Relaxed structures: MgVI4

In MgVI4, every Mg atom was replaced by Ca, Sr or Ba. Each began in the structure of MgVI4, and the atoms and the lattice relaxed within its symmetry.

MgVI4 (P2/m), spin-polarized, relaxed in rev-vdW-DF2 (VASP):
{"group": "P2/m", "cell": {"a": 6.721, "b": 4.115, "c": 7.1, "beta": 90.02}, "sites": [["I", "2m", 0.2378, 0, 0.3412], ["I", "2n", 0.2462, 0.5, 0.8255], ["Mg", "1a", 0, 0, 0], ["V", "1f", 0, 0.5, 0.5]]}

MgVI4 (P2/m), spin-polarized, relaxed in BEEF-vdW (VASP):
{"group": "P2/m", "cell": {"a": 7.212, "b": 4.201, "c": 7.25, "beta": 90.03}, "sites": [["I", "2m", 0.2247, 0, 0.3393], ["I", "2n", 0.2306, 0.5, 0.8276], ["Mg", "1a", 0, 0, 0], ["V", "1f", 0, 0.5, 0.5]]}

MgVI4 (P2/m), spin-polarized, relaxed in vdW-DF-cx (SIESTA):
{"group": "P2/m", "cell": {"a": 6.59, "b": 4.092, "c": 7.076, "beta": 90.12}, "sites": [["I", "2m", 0.2437, 0, 0.3429], ["I", "2n", 0.2537, 0.5, 0.8238], ["Mg", "1a", 0, 0, 0], ["V", "1f", 0, 0.5, 0.5]]}

CaVI4 (P2/m), spin-polarized, relaxed in rev-vdW-DF2 (VASP):
{"group": "P2/m", "cell": {"a": 6.806, "b": 4.229, "c": 7.369, "beta": 90.2}, "sites": [["Ca", "1a", 0, 0, 0], ["I", "2m", 0.238, 0, 0.3565], ["I", "2n", 0.2588, 0.5, 0.8099], ["V", "1f", 0, 0.5, 0.5]]}

SrVI4 (P2/m), spin-polarized, relaxed in rev-vdW-DF2 (VASP):
{"group": "P2/m", "cell": {"a": 6.802, "b": 4.312, "c": 7.701, "beta": 91.18}, "sites": [["I", "2m", 0.236, 0, 0.3679], ["I", "2n", 0.266, 0.5, 0.7977], ["Sr", "1a", 0, 0, 0], ["V", "1f", 0, 0.5, 0.5]]}

BaVI4 (P2/m), spin-polarized, relaxed in rev-vdW-DF2 (VASP):
{"group": "P2/m", "cell": {"a": 6.761, "b": 4.379, "c": 8.092, "beta": 93.0}, "sites": [["Ba", "1a", 0, 0, 0], ["I", "2m", 0.233, 0, 0.3796], ["I", "2n", 0.2741, 0.5, 0.7869], ["V", "1f", 0, 0.5, 0.5]]}

BaVI4 (P2/m), spin-polarized, relaxed in BEEF-vdW (VASP):
{"group": "P2/m", "cell": {"a": 7.242, "b": 4.517, "c": 8.267, "beta": 93.33}, "sites": [["Ba", "1a", 0, 0, 0], ["I", "2m", 0.2223, 0, 0.3798], ["I", "2n", 0.2553, 0.5, 0.7915], ["V", "1f", 0, 0.5, 0.5]]}

BaVI4 (P2/m), spin-polarized, relaxed in vdW-DF-cx (SIESTA):
{"group": "P2/m", "cell": {"a": 6.54, "b": 4.314, "c": 8.061, "beta": 93.62}, "sites": [["Ba", "1a", 0, 0, 0], ["I", "2m", 0.2383, 0, 0.3805], ["I", "2n", 0.2854, 0.5, 0.7875], ["V", "1f", 0, 0.5, 0.5]]}
